Computed properties of Al4Ta3NbO16 (C2)

This crystal was built from ScTaO4 (P2/c) by rearranging the Sc and Ta atoms into a pattern of space group Pnc2, then replacing 25% of the Ta by Nb in an ordered pattern, then replacing Sc by Al.

We optimised the atoms and lattice with plane-wave r2SCAN in VASP, keeping the symmetry. We then ran the hybrid HSE06 (VASP) on the result. For comparison we relaxed it with PBEsol (VASP).

Computing times, on virtual CPUs of a shared Intel Xeon server
Method | k-points | One run
r2SCAN (VASP) | 4×4×4 | 3.1 min on 6 CPUs
PBEsol (VASP) | 4×4×4 | 3.4 min on 2 CPUs
mBJ (VASP) | 4×4×4 | 30 min on 2 CPUs
Hartree-Fock (VASP) | 2×2×2 | 9.1 min on 16 CPUs
HSE06 (VASP) | 2×2×2 | 6.2 min on 16 CPUs
HSE06+BSE (VASP) | 4×4×4 | 25 min on 16 CPUs
One run is the wall time to compute the 24-atom cell from scratch, at fixed geometry with those k-points, plus any analysis of its bands, orbitals and charges, which differs between methods. The time of a method with +BSE in its name includes its semilocal bands and screening, but not the run whose gap it borrows.

The crystal is monoclinic, C2 (No. 5), with a = 9.179 Å, b = 10.931 Å, c = 6.656 Å, β = 133.4°. Its sites are O 4c (0.301, 0.3157, 0.319), 4c (0.198, 0.3159, 0.681), 4c (0.048, 0.4288, 0.830), 4c (0.453, 0.4289, 0.172), 4c (0.468, 0.1789, 0.171), 4c (0.032, 0.1785, 0.828), 4c (0.233, 0.0653, 0.682), 4c (0.268, 0.0655, 0.320); Al 4c (0.250, 0.2935, 0.001), 2a (0, 0.5428, 0), 2a (0, 0.0443, 0); Nb 2b (0, 0.9709, 1/2); Ta 2b (0, 0.4674, 1/2), 4c (0.251, 0.2180, 0.500).

Method | Band gap (eV) | Formation energy (eV/atom) | Volume per atom (Å³) | Harmonic-mean hole mass (m_e)
r2SCAN | 3.71 | −3.185 | 10.11 | 1.86
HSE06 | 4.83 | n/a | n/a | n/a
PBEsol | 3.28 | −2.976 | 10.10 | 1.81

In r2SCAN the gap is nearly direct; the valence edge is mainly O p; the conduction edge is mainly Nb d. Hartree-Fock typically makes a semiconductor's gap 5.9 eV too wide. Hartree-Fock in the program VASP disagrees on the band gap, giving 13.45 eV. Excitons were added by the Bethe-Salpeter equation (HSE06+BSE, in VASP), on PBEsol bands moved rigidly to the gap of HSE06. In tests, such excitons' binding energies lay up to 35% above those of published calculations. The ions are held still. In a polar crystal their screening weakens the real binding, at times severalfold if it is well under 1 eV. The equation's k-mesh and limited bands can put its refractive index 5% off, or 10% near the absorption edge. HSE06's gap is often 1 to 3 eV too narrow in a wide-gap crystal, and about 1 eV in a thin film, which puts the excitons too low by as much, and an index up to 15% too high. In HSE06+BSE, the lowest direct exciton's binding energy is 0.80 eV and the mean refractive index at 589 nm is 2.23. The binding energy counts from the smallest direct gap, and that exciton is dark or weak.

At 0 K, the machine-learned potential MACE-MPA-0 finds no imaginary vibration at the zone centre.